Relaxed structures: HfTiSi2

The amount of Zr in HfTiSi2 was varied, by putting it in place of one Ti atom in cells of 32 and 16 atoms. In each cell the atoms and the lattice relaxed.

Zr substituting for Ti in HfTiSi2 (Pmc21), 12.5% Zr, relaxed in PBE (Quantum ESPRESSO):
32
Lattice="0 5.1759 6.79 0 -5.1558 6.7748 7.4568 -5.1659 -0.0076" pbc="T T T"
Hf 0.001 -0.633 1.179
Ti 5.6 -3.221 2.188
Si 5.603 -5.736 3.086
Si 1.864 -0.636 3.117
Si 7.447 -7.215 3.678
Si 3.738 -2.049 3.686
Hf 3.745 -4.527 4.569
Hf 0 0.629 4.588
Hf 3.728 0.629 4.588
Ti 5.592 -7.087 5.581
Ti 1.864 -1.935 5.582
Ti 5.594 -1.921 5.589
Si 1.864 -4.58 6.454
Si 5.6 -4.574 6.484
Si 1.864 0.589 6.498
Si 5.585 0.592 6.491
Si 7.429 -8.269 7.028
Si 3.756 -3.103 7.036
Si 0.003 2.057 7.085
Si 3.726 2.057 7.085
Hf 3.728 -5.789 7.954
Hf 7.453 -5.783 7.968
Hf 3.732 -0.617 7.976
Zr 1.864 -3.219 8.98
Ti 5.585 -3.211 8.97
Ti 1.864 1.948 8.983
Si 5.582 -5.726 9.869
Si 1.864 -0.543 9.895
Si 7.426 -7.177 10.499
Si 3.759 -2.011 10.506
Hf 7.441 -4.517 11.351
Ti 1.864 -1.92 12.365

Zr substituting for Ti in HfTiSi2 (Pmc21), 25% Zr, relaxed in PBE (Quantum ESPRESSO):
16
Lattice="-3.743 5.1818 0.0146 -3.743 -5.1818 -0.0146 3.743 0.0192 6.8022" pbc="T T T"
Si -3.776 -3.126 0.251
Si -3.71 2.056 0.265
Hf -3.748 -0.633 1.188
Hf 0.005 -0.633 1.188
Zr -1.872 -3.231 2.194
Ti -1.872 1.955 2.205
Si -1.872 -0.547 3.111
Si -1.872 4.567 3.141
Si -3.765 -2.028 3.733
Si 0.022 -2.028 3.733
Hf -3.745 0.641 4.599
Hf 0.002 0.641 4.599
Ti -1.872 -1.921 5.585
Ti -1.872 3.252 5.628
Si -1.872 0.599 6.49
Si 1.872 0.588 6.508
